Monoclinic CrHf2NbN4 from first principles

CrHf2NbN4 was built from CrTi2NbN4 (C2/m; itself made from TiN by substitution) by replacing Ti by Hf.

VASP relaxed the cell in PBEsol, with PBE PAW potentials (N, Cr_pv, Nb_sv, Hf_pv), a 520 eV cutoff, Gaussian smearing of 0.1 eV. That geometry also served for r2SCAN (Quantum ESPRESSO) and OFR2 (VASP). A copy was also relaxed with the machine-learned potential MACE-MPA-0.

Computing times, on virtual CPUs of a shared Intel Xeon server
Method | k-points | One run
PBEsol (VASP) | 14×14×8 | not given
r2SCAN (Quantum ESPRESSO) | 14×14×8 | 73 min on 16 CPUs
OFR2 (VASP) | 14×14×8 | not given
MACE-MPA-0 | n/a | under 1 s on 1 CPU
PBEsol+DMFT (w2dynamics) | 12×12×6 | not given
One run is the wall time to compute the 8-atom cell from scratch, at fixed geometry with those k-points, plus any analysis of its bands, orbitals and charges, which differs between methods. DMFT's k-points and times are for primitive cells, which can have fewer atoms, and one run covers its bands and all the iterations of its loop.

OFR2 is an orbital-free form of r2SCAN, made for metals, which takes the density's Laplacian in place of the kinetic energy density. The density of states is a broadened average over interpolated bands, and can be 20% or more from the value at the Fermi level itself. The spins were started parallel, and another order may lie lower.

Monoclinic, C2/m (No. 12), with a = 10.030 Å, b = 3.109 Å, c = 5.451 Å, β = 100.5°
N 4i (0.1187, 0, 0.387), 4i (0.3765, 0, 0.141)
Hf 4i (0.7468, 0, 0.249)
Cr 2d (0, 1/2, 1/2)
Nb 2a (0, 0, 0)

At 0 K, MACE-MPA-0 finds no imaginary vibration in a supercell of 64 atoms.

Property | Method and value
Formation energy (eV/atom) | PBEsol gives −1.399, MACE-MPA-0 gives −1.228
Spin moment per atom (μB) | PBEsol gives 0.24, r2SCAN gives 0.33, OFR2 gives 0.01
Volume per atom (Å³) | PBEsol gives 10.44, MACE-MPA-0 gives 10.83
Bulk modulus (GPa) | MACE-MPA-0 gives 211
Density of states at E_F (states/eV per atom) | PBEsol gives 0.47, r2SCAN gives 0.39, OFR2 gives 0.50

It has no band gap in PBEsol, and the states at the Fermi level are mainly Cr d and Nb d. Dynamical mean-field theory (PBEsol+DMFT in w2dynamics; U = 5.7 eV and J = 0.7 eV on Cr d; U = 3.1 eV and J = 0.48 eV on Nb d; a static U of 6 eV on N p) describes the paramagnet at 600 K. Such results depend on U and J, and some true Mott insulators stay metals. The paramagnet is a bad metal, in which d electrons of Cr scatter too strongly to form quasiparticles, so it has no mass enhancement. It has unscreened d moments of up to 2.2 μB.